Relaxed structures: BaCuP

In BaCuP, every P atom was replaced by As, Sb or Bi. Each began in the structure of BaCuP, and the atoms and the lattice relaxed within its symmetry.

BaCuP (P-6m2), relaxed in PBEsol (VASP):
{"group": "P-6m2", "cell": {"a": 4.124, "c": 4.547}, "sites": [["Ba", "1a", 0, 0, 0], ["Cu", "1d", "1/3", "2/3", 0.5], ["P", "1f", "2/3", "1/3", 0.5]]}

BaCuP (P-6m2), relaxed in LDA (GPAW):
{"group": "P-6m2", "cell": {"a": 4.086, "c": 4.539}, "sites": [["Ba", "1a", 0, 0, 0], ["Cu", "1d", "1/3", "2/3", 0.5], ["P", "1f", "2/3", "1/3", 0.5]]}

BaCuP (P-6m2), relaxed in vdW-DF2 (VASP):
{"group": "P-6m2", "cell": {"a": 4.354, "c": 4.683}, "sites": [["Ba", "1a", 0, 0, 0], ["Cu", "1d", "1/3", "2/3", 0.5], ["P", "1f", "2/3", "1/3", 0.5]]}

BaCuP (P-6m2), relaxed in rSCAN (VASP):
{"group": "P-6m2", "cell": {"a": 4.174, "c": 4.606}, "sites": [["Ba", "1a", 0, 0, 0], ["Cu", "1d", "1/3", "2/3", 0.5], ["P", "1f", "2/3", "1/3", 0.5]]}

BaCuP (P-6m2), relaxed in CAM-B3LYP (VASP):
{"group": "P-6m2", "cell": {"a": 4.24, "c": 4.602}, "sites": [["Ba", "1a", 0, 0, 0], ["Cu", "1d", "1/3", "2/3", 0.5], ["P", "1f", "2/3", "1/3", 0.5]]}

BaCuP (P-6m2), relaxed in AM05 (SIESTA):
{"group": "P-6m2", "cell": {"a": 4.145, "c": 4.544}, "sites": [["Ba", "1a", 0, 0, 0], ["Cu", "1d", "1/3", "2/3", 0.5], ["P", "1f", "2/3", "1/3", 0.5]]}

BaCuAs (P-6m2), relaxed in vdW-DF2 (VASP):
{"group": "P-6m2", "cell": {"a": 4.515, "c": 4.748}, "sites": [["As", "1f", "2/3", "1/3", 0.5], ["Ba", "1a", 0, 0, 0], ["Cu", "1d", "1/3", "2/3", 0.5]]}

BaCuAs (P-6m2), relaxed in AM05 (SIESTA):
{"group": "P-6m2", "cell": {"a": 4.29, "c": 4.567}, "sites": [["As", "1f", "2/3", "1/3", 0.5], ["Ba", "1a", 0, 0, 0], ["Cu", "1d", "1/3", "2/3", 0.5]]}

BaCuSb (P-6m2), relaxed in PBEsol (VASP):
{"group": "P-6m2", "cell": {"a": 4.514, "c": 4.765}, "sites": [["Ba", "1a", 0, 0, 0], ["Cu", "1d", "1/3", "2/3", 0.5], ["Sb", "1f", "2/3", "1/3", 0.5]]}

BaCuSb (P-6m2), relaxed in LDA (GPAW):
{"group": "P-6m2", "cell": {"a": 4.454, "c": 4.736}, "sites": [["Ba", "1a", 0, 0, 0], ["Cu", "1d", "1/3", "2/3", 0.5], ["Sb", "1f", "2/3", "1/3", 0.5]]}

BaCuSb (P-6m2), relaxed in vdW-DF2 (VASP):
{"group": "P-6m2", "cell": {"a": 4.759, "c": 4.936}, "sites": [["Ba", "1a", 0, 0, 0], ["Cu", "1d", "1/3", "2/3", 0.5], ["Sb", "1f", "2/3", "1/3", 0.5]]}

BaCuSb (P-6m2), relaxed in rSCAN (VASP):
{"group": "P-6m2", "cell": {"a": 4.569, "c": 4.851}, "sites": [["Ba", "1a", 0, 0, 0], ["Cu", "1d", "1/3", "2/3", 0.5], ["Sb", "1f", "2/3", "1/3", 0.5]]}

BaCuSb (P-6m2), relaxed in CAM-B3LYP (VASP):
{"group": "P-6m2", "cell": {"a": 4.625, "c": 4.868}, "sites": [["Ba", "1a", 0, 0, 0], ["Cu", "1d", "1/3", "2/3", 0.5], ["Sb", "1f", "2/3", "1/3", 0.5]]}

BaCuSb (P-6m2), relaxed in AM05 (SIESTA):
{"group": "P-6m2", "cell": {"a": 4.535, "c": 4.735}, "sites": [["Ba", "1a", 0, 0, 0], ["Cu", "1d", "1/3", "2/3", 0.5], ["Sb", "1f", "2/3", "1/3", 0.5]]}

BaCuBi (P-6m2), relaxed in LDA (GPAW):
{"group": "P-6m2", "cell": {"a": 4.569, "c": 4.773}, "sites": [["Ba", "1a", 0, 0, 0], ["Bi", "1f", "2/3", "1/3", 0.5], ["Cu", "1d", "1/3", "2/3", 0.5]]}

BaCuBi (P-6m2), relaxed in vdW-DF2 (VASP):
{"group": "P-6m2", "cell": {"a": 4.894, "c": 4.982}, "sites": [["Ba", "1a", 0, 0, 0], ["Bi", "1f", "2/3", "1/3", 0.5], ["Cu", "1d", "1/3", "2/3", 0.5]]}

BaCuBi (P-6m2), relaxed in AM05 (SIESTA):
{"group": "P-6m2", "cell": {"a": 4.655, "c": 4.773}, "sites": [["Ba", "1a", 0, 0, 0], ["Bi", "1f", "2/3", "1/3", 0.5], ["Cu", "1d", "1/3", "2/3", 0.5]]}

BaCuAs (P-6m2), held on the lattice of BaCuP, relaxed in r2SCAN (VASP):
{"group": "P-6m2", "cell": {"a": 4.176, "c": 4.611}, "sites": [["As", "1f", "2/3", "1/3", 0.5], ["Ba", "1a", 0, 0, 0], ["Cu", "1d", "1/3", "2/3", 0.5]]}

BaCuAs (P-6m2), held on the lattice of BaCuP, relaxed in PBEsol (VASP):
{"group": "P-6m2", "cell": {"a": 4.123, "c": 4.55}, "sites": [["As", "1f", "2/3", "1/3", 0.5], ["Ba", "1a", 0, 0, 0], ["Cu", "1d", "1/3", "2/3", 0.5]]}

BaCuAs (P-6m2), held on the lattice of BaCuP, relaxed in LDA (GPAW):
{"group": "P-6m2", "cell": {"a": 4.086, "c": 4.539}, "sites": [["As", "1f", "2/3", "1/3", 0.5], ["Ba", "1a", 0, 0, 0], ["Cu", "1d", "1/3", "2/3", 0.5]]}

BaCuAs (P-6m2), held on the lattice of BaCuP, relaxed in vdW-DF2 (VASP):
{"group": "P-6m2", "cell": {"a": 4.354, "c": 4.684}, "sites": [["As", "1f", "2/3", "1/3", 0.5], ["Ba", "1a", 0, 0, 0], ["Cu", "1d", "1/3", "2/3", 0.5]]}

BaCuAs (P-6m2), held on the lattice of BaCuP, relaxed in AM05 (SIESTA):
{"group": "P-6m2", "cell": {"a": 4.143, "c": 4.546}, "sites": [["As", "1f", "2/3", "1/3", 0.5], ["Ba", "1a", 0, 0, 0], ["Cu", "1d", "1/3", "2/3", 0.5]]}
